Relaxed structures: RuCo

The amount of Ir in RuCo was varied, by putting it in place of one Co atom (site 3 of 5) in cells of 30 and 10 atoms. In each cell the atoms and the lattice relaxed.

RuCo (P3m1), spin-polarized, relaxed in r2SCAN:
{"group": "P3m1", "cell": {"a": 2.635, "c": 20.522}, "sites": [["Co", "1b", "1/3", "2/3", 0.0495], ["Co", "1b", "1/3", "2/3", 0.2522], ["Co", "1c", "2/3", "1/3", 0.345], ["Co", "1c", "2/3", "1/3", 0.5462], ["Co", "1c", "2/3", "1/3", 0.9568], ["Ru", "1b", "1/3", "2/3", 0.4467], ["Ru", "1b", "1/3", "2/3", 0.6471], ["Ru", "1b", "1/3", "2/3", 0.8547], ["Ru", "1c", "2/3", "1/3", 0.1507], ["Ru", "1c", "2/3", "1/3", 0.7511]]}

Ir substituting for Co (site 3 of 5) in RuCo (P3m1), 6.67% Ir, spin-polarized, relaxed in r2SCAN:
{"group": "P31m", "cell": {"a": 4.573, "c": 20.587}, "sites": [["Co", "1a", 0, 0, 0.5472], ["Co", "1a", 0, 0, 0.9562], ["Co", "2b", "1/3", "2/3", 0.3455], ["Co", "2b", "1/3", "2/3", 0.5475], ["Co", "2b", "1/3", "2/3", 0.9568], ["Co", "3c", 0, 0.6564, 0.2494], ["Co", "3c", 0, 0.6695, 0.0487], ["Ir", "1a", 0, 0, 0.3454], ["Ru", "1a", 0, 0, 0.1515], ["Ru", "1a", 0, 0, 0.7517], ["Ru", "2b", "1/3", "2/3", 0.1489], ["Ru", "2b", "1/3", "2/3", 0.7516], ["Ru", "3c", 0, 0.6624, 0.448], ["Ru", "3c", 0, 0.6665, 0.8549], ["Ru", "3c", 0, 0.6669, 0.648]]}

Ir substituting for Co (site 3 of 5) in RuCo (P3m1), 6.67% Ir, spin-polarized, relaxed in PBEsol:
{"group": "P31m", "cell": {"a": 4.541, "c": 20.281}, "sites": [["Co", "1a", 0, 0, 0.546], ["Co", "1a", 0, 0, 0.9572], ["Co", "2b", "1/3", "2/3", 0.3459], ["Co", "2b", "1/3", "2/3", 0.5462], ["Co", "2b", "1/3", "2/3", 0.9574], ["Co", "3c", 0, 0.6565, 0.2486], ["Co", "3c", 0, 0.6676, 0.0507], ["Ir", "1a", 0, 0, 0.3439], ["Ru", "1a", 0, 0, 0.1504], ["Ru", "1a", 0, 0, 0.7518], ["Ru", "2b", "1/3", "2/3", 0.1495], ["Ru", "2b", "1/3", "2/3", 0.7518], ["Ru", "3c", 0, 0.6621, 0.4469], ["Ru", "3c", 0, 0.6665, 0.8569], ["Ru", "3c", 0, 0.6669, 0.6465]]}

Ir substituting for Co (site 3 of 5) in RuCo (P3m1), 20% Ir, spin-polarized, relaxed in r2SCAN:
10
Lattice="2.6601 0 0 -1.33 2.3037 0 0 0 20.6717" pbc="T T T"
Co 0 1.536 0.968
Ru 1.33 0.768 3.047
Co 0 1.536 5.067
Ir 1.33 0.768 7.163
Ru 0 1.536 9.339
Co 1.33 0.768 11.369
Ru 0 1.536 13.431
Ru 1.33 0.768 15.554
Ru 0 1.536 17.67
Co 1.33 0.768 19.751

Ir substituting for Co (site 3 of 5) in RuCo (P3m1), 20% Ir, spin-polarized, relaxed in PBEsol:
10
Lattice="2.6432 0 0 -1.3216 2.2891 0 0 0 20.3983" pbc="T T T"
Co 0 1.526 0.992
Ru 1.322 0.763 2.987
Co 0 1.526 4.976
Ir 1.322 0.763 7.041
Ru 0 1.526 9.21
Co 1.322 0.763 11.209
Ru 0 1.526 13.234
Ru 1.322 0.763 15.36
Ru 0 1.526 17.479
Co 1.322 0.763 19.503
